Relaxed structures: InGa3Te3Se

Biaxial strain was applied to InGa3Te3Se in the (0001) plane. Positive strain is tensile. Indices refer to the conventional cell of the ordered crystal (P3m1). The atoms and the rest of the lattice relaxed, so that the only stress is the imposed one.

InGa3Te3Se (P3m1), relaxed in rVV10 (our DFT code):
{"group": "P3m1", "cell": {"a": 4.151, "c": 16.903}, "sites": [["Ga", "1a", 0, 0, 0.1797], ["Ga", "1a", 0, 0, 0.3263], ["Ga", "1b", "1/3", "2/3", 0.8256], ["In", "1b", "1/3", "2/3", 0.668], ["Se", "1a", 0, 0, 0.5931], ["Te", "1a", 0, 0, 0.9019], ["Te", "1b", "1/3", "2/3", 0.1034], ["Te", "1b", "1/3", "2/3", 0.402]]}

InGa3Te3Se (P3m1), relaxed in LDA (VASP):
{"group": "P3m1", "cell": {"a": 4.014, "c": 16.483}, "sites": [["Ga", "1a", 0, 0, 0.1801], ["Ga", "1a", 0, 0, 0.3257], ["Ga", "1b", "1/3", "2/3", 0.8252], ["In", "1b", "1/3", "2/3", 0.6688], ["Se", "1a", 0, 0, 0.5927], ["Te", "1a", 0, 0, 0.9024], ["Te", "1b", "1/3", "2/3", 0.1029], ["Te", "1b", "1/3", "2/3", 0.4023]]}

InGa3Te3Se (P3m1), relaxed in HSE06+D3 (VASP):
{"group": "P3m1", "cell": {"a": 4.066, "c": 17.211}, "sites": [["Ga", "1a", 0, 0, 0.1815], ["Ga", "1a", 0, 0, 0.3237], ["Ga", "1b", "1/3", "2/3", 0.8232], ["In", "1b", "1/3", "2/3", 0.6708], ["Se", "1a", 0, 0, 0.5995], ["Te", "1a", 0, 0, 0.8965], ["Te", "1b", "1/3", "2/3", 0.1083], ["Te", "1b", "1/3", "2/3", 0.3965]]}

InGa3Te3Se (P3m1), -1.5% biaxial strain in the (0001) plane, relaxed in r2SCAN+D3(BJ) (our DFT code):
{"group": "P3m1", "cell": {"a": 3.998, "c": 17.12}, "sites": [["Ga", "1a", 0, 0, 0.1822], ["Ga", "1a", 0, 0, 0.3236], ["Ga", "1b", "1/3", "2/3", 0.8232], ["In", "1b", "1/3", "2/3", 0.6709], ["Se", "1a", 0, 0, 0.5962], ["Te", "1a", 0, 0, 0.8986], ["Te", "1b", "1/3", "2/3", 0.1068], ["Te", "1b", "1/3", "2/3", 0.3985]]}

InGa3Te3Se (P3m1), -1.5% biaxial strain in the (0001) plane, relaxed in rVV10 (our DFT code):
{"group": "P3m1", "cell": {"a": 4.089, "c": 17.063}, "sites": [["Ga", "1a", 0, 0, 0.1806], ["Ga", "1a", 0, 0, 0.3254], ["Ga", "1b", "1/3", "2/3", 0.8248], ["In", "1b", "1/3", "2/3", 0.669], ["Se", "1a", 0, 0, 0.5927], ["Te", "1a", 0, 0, 0.9021], ["Te", "1b", "1/3", "2/3", 0.1033], ["Te", "1b", "1/3", "2/3", 0.4021]]}

InGa3Te3Se (P3m1), -1.5% biaxial strain in the (0001) plane, relaxed in LDA (VASP):
{"group": "P3m1", "cell": {"a": 3.953, "c": 16.63}, "sites": [["Ga", "1a", 0, 0, 0.1807], ["Ga", "1a", 0, 0, 0.3248], ["Ga", "1b", "1/3", "2/3", 0.8247], ["In", "1b", "1/3", "2/3", 0.6698], ["Se", "1a", 0, 0, 0.5923], ["Te", "1a", 0, 0, 0.9028], ["Te", "1b", "1/3", "2/3", 0.1025], ["Te", "1b", "1/3", "2/3", 0.4025]]}

InGa3Te3Se (P3m1), -1.5% biaxial strain in the (0001) plane, relaxed in HSE06+D3 (VASP):
{"group": "P3m1", "cell": {"a": 4.004, "c": 17.315}, "sites": [["Ga", "1a", 0, 0, 0.182], ["Ga", "1a", 0, 0, 0.323], ["Ga", "1b", "1/3", "2/3", 0.8228], ["In", "1b", "1/3", "2/3", 0.6716], ["Se", "1a", 0, 0, 0.5986], ["Te", "1a", 0, 0, 0.8972], ["Te", "1b", "1/3", "2/3", 0.1076], ["Te", "1b", "1/3", "2/3", 0.3971]]}

InGa3Te3Se (P3m1), -0.75% biaxial strain in the (0001) plane, relaxed in r2SCAN+D3(BJ) (our DFT code):
{"group": "P3m1", "cell": {"a": 4.028, "c": 17.05}, "sites": [["Ga", "1a", 0, 0, 0.1819], ["Ga", "1a", 0, 0, 0.324], ["Ga", "1b", "1/3", "2/3", 0.8234], ["In", "1b", "1/3", "2/3", 0.6704], ["Se", "1a", 0, 0, 0.5965], ["Te", "1a", 0, 0, 0.8984], ["Te", "1b", "1/3", "2/3", 0.107], ["Te", "1b", "1/3", "2/3", 0.3984]]}

InGa3Te3Se (P3m1), -0.75% biaxial strain in the (0001) plane, relaxed in rVV10 (our DFT code):
{"group": "P3m1", "cell": {"a": 4.12, "c": 16.986}, "sites": [["Ga", "1a", 0, 0, 0.1802], ["Ga", "1a", 0, 0, 0.3258], ["Ga", "1b", "1/3", "2/3", 0.8252], ["In", "1b", "1/3", "2/3", 0.6685], ["Se", "1a", 0, 0, 0.5929], ["Te", "1a", 0, 0, 0.902], ["Te", "1b", "1/3", "2/3", 0.1034], ["Te", "1b", "1/3", "2/3", 0.4021]]}

InGa3Te3Se (P3m1), -0.75% biaxial strain in the (0001) plane, relaxed in LDA (VASP):
{"group": "P3m1", "cell": {"a": 3.983, "c": 16.557}, "sites": [["Ga", "1a", 0, 0, 0.1804], ["Ga", "1a", 0, 0, 0.3252], ["Ga", "1b", "1/3", "2/3", 0.8249], ["In", "1b", "1/3", "2/3", 0.6693], ["Se", "1a", 0, 0, 0.5925], ["Te", "1a", 0, 0, 0.9026], ["Te", "1b", "1/3", "2/3", 0.1027], ["Te", "1b", "1/3", "2/3", 0.4024]]}

InGa3Te3Se (P3m1), -0.75% biaxial strain in the (0001) plane, relaxed in HSE06+D3 (VASP):
{"group": "P3m1", "cell": {"a": 4.035, "c": 17.248}, "sites": [["Ga", "1a", 0, 0, 0.1817], ["Ga", "1a", 0, 0, 0.3234], ["Ga", "1b", "1/3", "2/3", 0.8231], ["In", "1b", "1/3", "2/3", 0.6712], ["Se", "1a", 0, 0, 0.599], ["Te", "1a", 0, 0, 0.897], ["Te", "1b", "1/3", "2/3", 0.1078], ["Te", "1b", "1/3", "2/3", 0.3969]]}

InGa3Te3Se (P3m1), +0.75% biaxial strain in the (0001) plane, relaxed in r2SCAN+D3(BJ) (our DFT code):
{"group": "P3m1", "cell": {"a": 4.089, "c": 16.907}, "sites": [["Ga", "1a", 0, 0, 0.1813], ["Ga", "1a", 0, 0, 0.3248], ["Ga", "1b", "1/3", "2/3", 0.8239], ["In", "1b", "1/3", "2/3", 0.6694], ["Se", "1a", 0, 0, 0.597], ["Te", "1a", 0, 0, 0.8979], ["Te", "1b", "1/3", "2/3", 0.1074], ["Te", "1b", "1/3", "2/3", 0.3982]]}

InGa3Te3Se (P3m1), +0.75% biaxial strain in the (0001) plane, relaxed in rVV10 (our DFT code):
{"group": "P3m1", "cell": {"a": 4.182, "c": 16.807}, "sites": [["Ga", "1a", 0, 0, 0.1793], ["Ga", "1a", 0, 0, 0.3268], ["Ga", "1b", "1/3", "2/3", 0.826], ["In", "1b", "1/3", "2/3", 0.6673], ["Se", "1a", 0, 0, 0.5931], ["Te", "1a", 0, 0, 0.9019], ["Te", "1b", "1/3", "2/3", 0.1035], ["Te", "1b", "1/3", "2/3", 0.4021]]}

InGa3Te3Se (P3m1), +0.75% biaxial strain in the (0001) plane, relaxed in LDA (VASP):
{"group": "P3m1", "cell": {"a": 4.044, "c": 16.403}, "sites": [["Ga", "1a", 0, 0, 0.1797], ["Ga", "1a", 0, 0, 0.3262], ["Ga", "1b", "1/3", "2/3", 0.8255], ["In", "1b", "1/3", "2/3", 0.6682], ["Se", "1a", 0, 0, 0.5929], ["Te", "1a", 0, 0, 0.9022], ["Te", "1b", "1/3", "2/3", 0.1031], ["Te", "1b", "1/3", "2/3", 0.4023]]}

InGa3Te3Se (P3m1), +0.75% biaxial strain in the (0001) plane, relaxed in HSE06+D3 (VASP):
{"group": "P3m1", "cell": {"a": 4.096, "c": 17.099}, "sites": [["Ga", "1a", 0, 0, 0.1812], ["Ga", "1a", 0, 0, 0.3243], ["Ga", "1b", "1/3", "2/3", 0.8235], ["In", "1b", "1/3", "2/3", 0.6701], ["Se", "1a", 0, 0, 0.5993], ["Te", "1a", 0, 0, 0.8965], ["Te", "1b", "1/3", "2/3", 0.1083], ["Te", "1b", "1/3", "2/3", 0.3967]]}

InGa3Te3Se (P3m1), +1.5% biaxial strain in the (0001) plane, relaxed in r2SCAN+D3(BJ) (our DFT code):
{"group": "P3m1", "cell": {"a": 4.12, "c": 16.834}, "sites": [["Ga", "1a", 0, 0, 0.181], ["Ga", "1a", 0, 0, 0.3252], ["Ga", "1b", "1/3", "2/3", 0.8242], ["In", "1b", "1/3", "2/3", 0.6689], ["Se", "1a", 0, 0, 0.5972], ["Te", "1a", 0, 0, 0.8977], ["Te", "1b", "1/3", "2/3", 0.1076], ["Te", "1b", "1/3", "2/3", 0.3982]]}

InGa3Te3Se (P3m1), +1.5% biaxial strain in the (0001) plane, relaxed in rVV10 (our DFT code):
{"group": "P3m1", "cell": {"a": 4.213, "c": 16.726}, "sites": [["Ga", "1a", 0, 0, 0.1789], ["Ga", "1a", 0, 0, 0.3274], ["Ga", "1b", "1/3", "2/3", 0.8262], ["In", "1b", "1/3", "2/3", 0.6667], ["Se", "1a", 0, 0, 0.5933], ["Te", "1a", 0, 0, 0.9017], ["Te", "1b", "1/3", "2/3", 0.1036], ["Te", "1b", "1/3", "2/3", 0.4022]]}

InGa3Te3Se (P3m1), +1.5% biaxial strain in the (0001) plane, relaxed in LDA (VASP):
{"group": "P3m1", "cell": {"a": 4.074, "c": 16.323}, "sites": [["Ga", "1a", 0, 0, 0.1794], ["Ga", "1a", 0, 0, 0.3266], ["Ga", "1b", "1/3", "2/3", 0.8258], ["In", "1b", "1/3", "2/3", 0.6676], ["Se", "1a", 0, 0, 0.5931], ["Te", "1a", 0, 0, 0.9021], ["Te", "1b", "1/3", "2/3", 0.1032], ["Te", "1b", "1/3", "2/3", 0.4022]]}

InGa3Te3Se (P3m1), +1.5% biaxial strain in the (0001) plane, relaxed in HSE06+D3 (VASP):
{"group": "P3m1", "cell": {"a": 4.126, "c": 16.986}, "sites": [["Ga", "1a", 0, 0, 0.1809], ["Ga", "1a", 0, 0, 0.325], ["Ga", "1b", "1/3", "2/3", 0.8238], ["In", "1b", "1/3", "2/3", 0.6692], ["Se", "1a", 0, 0, 0.5991], ["Te", "1a", 0, 0, 0.8964], ["Te", "1b", "1/3", "2/3", 0.1084], ["Te", "1b", "1/3", "2/3", 0.3971]]}

InGa3Te3Se (P3m1), +1.5% biaxial strain in the (0001) plane, other dimensions held, relaxed in r2SCAN+D3(BJ) (our DFT code):
{"group": "P3m1", "cell": {"a": 4.12, "c": 16.98}, "sites": [["Ga", "1a", 0, 0, 0.1815], ["Ga", "1a", 0, 0, 0.3247], ["Ga", "1b", "1/3", "2/3", 0.8236], ["In", "1b", "1/3", "2/3", 0.6694], ["Se", "1a", 0, 0, 0.5982], ["Te", "1a", 0, 0, 0.8966], ["Te", "1b", "1/3", "2/3", 0.1086], ["Te", "1b", "1/3", "2/3", 0.3972]]}

InGa3Te3Se (P3m1), +1.5% biaxial strain in the (0001) plane, other dimensions held, relaxed in rVV10 (our DFT code):
{"group": "P3m1", "cell": {"a": 4.213, "c": 16.903}, "sites": [["Ga", "1a", 0, 0, 0.1795], ["Ga", "1a", 0, 0, 0.3267], ["Ga", "1b", "1/3", "2/3", 0.8256], ["In", "1b", "1/3", "2/3", 0.6674], ["Se", "1a", 0, 0, 0.5945], ["Te", "1a", 0, 0, 0.9006], ["Te", "1b", "1/3", "2/3", 0.1047], ["Te", "1b", "1/3", "2/3", 0.401]]}

InGa3Te3Se (P3m1), +1.5% biaxial strain in the (0001) plane, other dimensions held, relaxed in LDA (VASP):
{"group": "P3m1", "cell": {"a": 4.074, "c": 16.482}, "sites": [["Ga", "1a", 0, 0, 0.18], ["Ga", "1a", 0, 0, 0.326], ["Ga", "1b", "1/3", "2/3", 0.8251], ["In", "1b", "1/3", "2/3", 0.6682], ["Se", "1a", 0, 0, 0.5942], ["Te", "1a", 0, 0, 0.9008], ["Te", "1b", "1/3", "2/3", 0.1044], ["Te", "1b", "1/3", "2/3", 0.4011]]}

InGa3Te3Se (P3m1), +1.5% biaxial strain in the (0001) plane, other dimensions held, relaxed in HSE06+D3 (VASP):
{"group": "P3m1", "cell": {"a": 4.126, "c": 17.206}, "sites": [["Ga", "1a", 0, 0, 0.1816], ["Ga", "1a", 0, 0, 0.324], ["Ga", "1b", "1/3", "2/3", 0.823], ["In", "1b", "1/3", "2/3", 0.6703], ["Se", "1a", 0, 0, 0.601], ["Te", "1a", 0, 0, 0.8949], ["Te", "1b", "1/3", "2/3", 0.1099], ["Te", "1b", "1/3", "2/3", 0.3953]]}
